Relaxed structures: NaAlGe

In NaAlGe, every Na atom was replaced by Li, K or La. Each began in the structure of NaAlGe, and the atoms and the lattice relaxed within its symmetry.

NaAlGe (P4/nmm), relaxed in PW91 (VASP):
{"group": "P4/nmm", "origin": 2, "cell": {"a": 4.192, "c": 7.432}, "sites": [["Al", "2a", 0.25, 0.75, 0], ["Ge", "2c", 0.25, 0.25, 0.7858], ["Na", "2c", 0.25, 0.25, 0.3616]]}

NaAlGe (P4/nmm), relaxed in WC (SIESTA):
{"group": "P4/nmm", "origin": 2, "cell": {"a": 4.163, "c": 7.378}, "sites": [["Al", "2a", 0.25, 0.75, 0], ["Ge", "2c", 0.25, 0.25, 0.784], ["Na", "2c", 0.25, 0.25, 0.3606]]}

LiAlGe (P4/nmm), relaxed in PBEsol (our DFT code):
{"group": "P4/nmm", "origin": 2, "cell": {"a": 4.016, "c": 6.68}, "sites": [["Al", "2a", 0.25, 0.75, 0], ["Ge", "2c", 0.25, 0.25, 0.7546], ["Li", "2c", 0.25, 0.25, 0.3572]]}

LiAlGe (P4/nmm), relaxed in PW91 (VASP):
{"group": "P4/nmm", "origin": 2, "cell": {"a": 4.06, "c": 6.741}, "sites": [["Al", "2a", 0.25, 0.75, 0], ["Ge", "2c", 0.25, 0.25, 0.7561], ["Li", "2c", 0.25, 0.25, 0.3588]]}

LiAlGe (P4/nmm), relaxed in WC (SIESTA):
{"group": "P4/nmm", "origin": 2, "cell": {"a": 4.028, "c": 6.739}, "sites": [["Al", "2a", 0.25, 0.75, 0], ["Ge", "2c", 0.25, 0.25, 0.7546], ["Li", "2c", 0.25, 0.25, 0.3568]]}

KAlGe (P4/nmm), relaxed in r2SCAN (our DFT code):
{"group": "P4/nmm", "origin": 2, "cell": {"a": 4.289, "c": 8.291}, "sites": [["Al", "2a", 0.25, 0.75, 0], ["Ge", "2c", 0.25, 0.25, 0.8162], ["K", "2c", 0.25, 0.25, 0.3482]]}

KAlGe (P4/nmm), relaxed in PBEsol (our DFT code):
{"group": "P4/nmm", "origin": 2, "cell": {"a": 4.272, "c": 8.23}, "sites": [["Al", "2a", 0.25, 0.75, 0], ["Ge", "2c", 0.25, 0.25, 0.8133], ["K", "2c", 0.25, 0.25, 0.3466]]}

KAlGe (P4/nmm), relaxed in PW91 (VASP):
{"group": "P4/nmm", "origin": 2, "cell": {"a": 4.322, "c": 8.44}, "sites": [["Al", "2a", 0.25, 0.75, 0], ["Ge", "2c", 0.25, 0.25, 0.8168], ["K", "2c", 0.25, 0.25, 0.3446]]}

KAlGe (P4/nmm), relaxed in WC (SIESTA):
{"group": "P4/nmm", "origin": 2, "cell": {"a": 4.29, "c": 8.204}, "sites": [["Al", "2a", 0.25, 0.75, 0], ["Ge", "2c", 0.25, 0.25, 0.8112], ["K", "2c", 0.25, 0.25, 0.3471]]}

LaAlGe (P4/nmm), unstable to distortion according to a learned potential, relaxed in r2SCAN (our DFT code):
{"group": "P4/nmm", "origin": 2, "cell": {"a": 4.299, "c": 7.475}, "sites": [["Al", "2a", 0.25, 0.75, 0], ["Ge", "2c", 0.25, 0.25, 0.7868], ["La", "2c", 0.25, 0.25, 0.3409]]}

LaAlGe (P4/nmm), unstable to distortion according to a learned potential, relaxed in PBEsol (our DFT code):
{"group": "P4/nmm", "origin": 2, "cell": {"a": 4.234, "c": 7.462}, "sites": [["Al", "2a", 0.25, 0.75, 0], ["Ge", "2c", 0.25, 0.25, 0.7752], ["La", "2c", 0.25, 0.25, 0.3418]]}

LaAlGe (P4/nmm), unstable to distortion according to a learned potential, relaxed in PW91 (VASP):
{"group": "P4/nmm", "origin": 2, "cell": {"a": 4.321, "c": 7.471}, "sites": [["Al", "2a", 0.25, 0.75, 0], ["Ge", "2c", 0.25, 0.25, 0.7785], ["La", "2c", 0.25, 0.25, 0.3404]]}

LaAlGe (P4/nmm), unstable to distortion according to a learned potential, relaxed in WC (SIESTA):
{"group": "P4/nmm", "origin": 2, "cell": {"a": 4.239, "c": 7.527}, "sites": [["Al", "2a", 0.25, 0.75, 0], ["Ge", "2c", 0.25, 0.25, 0.7735], ["La", "2c", 0.25, 0.25, 0.3432]]}
